Relaxed structures: Ge7Si2C3

One point defect at a time was put into Ge7Si2C3: Si vacancy (site 2 of 2); Si-on-Ge antisite (site 4 of 7). The perfect cell has 36 atoms. Its lattice was held, and the atoms relaxed.

A neutral Si vacancy (site 2 of 2) in Ge7Si2C3 (Cm), 36-atom cell, relaxed in r2SCAN:
35
Lattice="-5.9609 -5.3732 0.0091 -5.9609 5.3732 0.0091 4.3492 0 -9.2644" pbc="T T T"
Ge 1.821 0 -8.595
Ge -3.953 -1.819 -8.55
Ge -3.953 1.819 -8.55
C -4.415 0 -7.585
C -4.351 -3.581 -7.47
C -4.351 3.581 -7.47
Ge -6.397 0 -7.371
Ge -0.36 -1.817 -7.298
Ge -0.36 1.817 -7.298
Si -7.083 -1.766 -6.055
Si -1.121 0 -6.091
Si -7.083 1.766 -6.055
Ge -3.504 0 -5.755
Ge -3.451 -3.578 -5.657
Ge -3.451 3.578 -5.657
C -3.828 -1.751 -4.629
C -9.738 0 -4.565
C -3.828 1.751 -4.629
Ge -5.796 -1.763 -4.103
Ge 0.206 0 -4.139
Ge -5.796 1.763 -4.103
C -0.452 -1.768 -3.262
C -0.452 1.768 -3.262
C -6.316 0 -3.13
Ge -2.512 -1.453 -3.037
Ge -2.512 1.453 -3.037
Ge -8.413 0 -2.882
Si -3.177 -3.398 -1.598
Si -3.177 3.398 -1.598
Ge -5.549 -3.569 -1.491
Ge -5.549 3.569 -1.491
Ge -5.265 0 -1.389
Ge -0.2 0 -0.096
Ge -6.013 -1.769 -0.006
Ge -6.013 1.769 -0.006

A neutral Si vacancy (site 2 of 2) in Ge7Si2C3 (Cm), 36-atom cell, relaxed in PBEsol:
35
Lattice="-5.9507 -5.3444 0.0148 -5.9507 5.3444 0.0148 4.3505 0 -9.2727" pbc="T T T"
Ge 1.802 0 -8.595
Ge -3.933 -1.805 -8.521
Ge -3.933 1.805 -8.521
C -4.402 0 -7.565
C -4.32 -3.556 -7.45
Ge -6.379 0 -7.373
C -4.32 3.556 -7.45
Ge -0.342 -1.795 -7.323
Ge -0.342 1.795 -7.323
Si -1.133 -3.575 -6.078
Si -1.123 0 -6.072
Si -1.133 3.575 -6.078
Ge -3.506 0 -5.734
Ge -3.453 -3.553 -5.632
Ge -3.453 3.553 -5.632
C -3.827 -1.739 -4.611
C -3.827 1.739 -4.611
C -9.722 0 -4.541
Ge -5.795 -1.76 -4.108
Ge 0.212 0 -4.124
Ge -5.795 1.76 -4.108
C -0.453 -1.763 -3.261
C -0.453 1.763 -3.261
C -6.352 0 -3.17
Ge -2.509 -1.423 -3.026
Ge -2.509 1.423 -3.026
Ge -8.401 0 -2.881
Si -3.156 -3.367 -1.578
Ge -5.098 0 -1.55
Si -3.156 3.367 -1.578
Ge -5.54 -3.525 -1.488
Ge -5.54 3.525 -1.488
Ge -0.218 0 -0.083
Ge -6 -1.659 -0.022
Ge -6 1.659 -0.022

A neutral Si-on-Ge antisite (site 4 of 7) in Ge7Si2C3 (Cm), 36-atom cell, relaxed in r2SCAN:
36
Lattice="-5.9609 -5.3732 0.0091 -5.9609 5.3732 0.0091 4.3492 0 -9.2644" pbc="T T T"
Ge -3.921 -1.792 -8.527
Ge 2.049 0 -8.549
Ge -3.921 1.792 -8.527
C -4.353 -3.588 -7.509
C -4.353 3.588 -7.509
C -4.321 0 -7.435
Ge -0.358 -1.779 -7.318
Ge -6.3 0 -7.303
Ge -0.358 1.779 -7.318
Si -1.11 -3.579 -6.098
Si -1.161 0 -6.085
Si -1.11 3.579 -6.098
Ge -3.456 -3.567 -5.69
Si -3.481 0 -5.677
Ge -3.456 3.567 -5.69
C -3.818 -1.716 -4.646
C 2.135 0 -4.612
C -3.818 1.716 -4.646
Ge -5.809 -1.776 -4.126
Ge 0.147 0 -4.14
Ge -5.809 1.776 -4.126
C -6.426 -3.579 -3.234
C -6.441 0 -3.223
C -6.426 3.579 -3.234
Ge -2.512 -1.78 -2.982
Ge -8.484 0 -2.952
Ge -2.512 1.78 -2.982
Si -9.151 -1.799 -1.58
Si -3.182 0 -1.584
Si -9.151 1.799 -1.58
Ge -5.549 -3.58 -1.473
Ge -5.548 0 -1.469
Ge -5.549 3.58 -1.473
Ge -6.01 -1.792 -0.027
Ge -0.031 0 -0.037
Ge -6.01 1.792 -0.027

A neutral Si-on-Ge antisite (site 4 of 7) in Ge7Si2C3 (Cm), 36-atom cell, relaxed in PBEsol:
36
Lattice="-5.9507 -5.3444 0.0148 -5.9507 5.3444 0.0148 4.3505 0 -9.2727" pbc="T T T"
Ge -3.915 -1.782 -8.502
Ge 2.048 0 -8.532
Ge -3.915 1.782 -8.502
C -4.334 -3.569 -7.498
C -4.334 3.569 -7.498
C -4.303 0 -7.425
Ge -0.347 -1.767 -7.326
Ge -6.278 0 -7.307
Ge -0.347 1.767 -7.326
Si -1.114 -3.559 -6.099
Si -1.168 0 -6.084
Si -1.114 3.559 -6.099
Ge -3.454 -3.547 -5.675
Si -3.48 0 -5.664
Ge -3.454 3.547 -5.675
C -3.807 -1.707 -4.641
C 2.136 0 -4.613
C -3.807 1.707 -4.641
Ge -5.792 -1.767 -4.127
Ge 0.154 0 -4.147
Ge -5.792 1.767 -4.127
C -0.459 -1.785 -3.262
C -0.459 1.785 -3.262
C -6.427 0 -3.235
Ge -2.497 -1.77 -2.997
Ge -8.458 0 -2.957
Ge -2.497 1.77 -2.997
Si -9.122 -1.79 -1.557
Si -3.162 0 -1.568
Si -9.122 1.79 -1.557
Ge -5.535 -3.56 -1.491
Ge -5.533 0 -1.486
Ge -5.535 3.56 -1.491
Ge -6.009 -1.782 -0.023
Ge -0.038 0 -0.039
Ge -6.009 1.782 -0.023
